Relaxed structures: Sb2Te3

Biaxial strain was applied to a sheet of Sb2Te3 in its plane. Positive strain is tensile. Only the atoms relaxed in the strained cells.

A sheet of Sb2Te3, +6% biaxial strain in its plane, relaxed in PBEsol (GPAW):
5
Lattice="4.4773 0 0 -2.2387 3.8775 0 0 0 19.9315" pbc="T T F"
Te 2.239 1.292 6.52
Sb 0 2.585 8.113
Te 0 0 9.966
Sb 2.239 1.292 11.819
Te 0 2.585 13.412
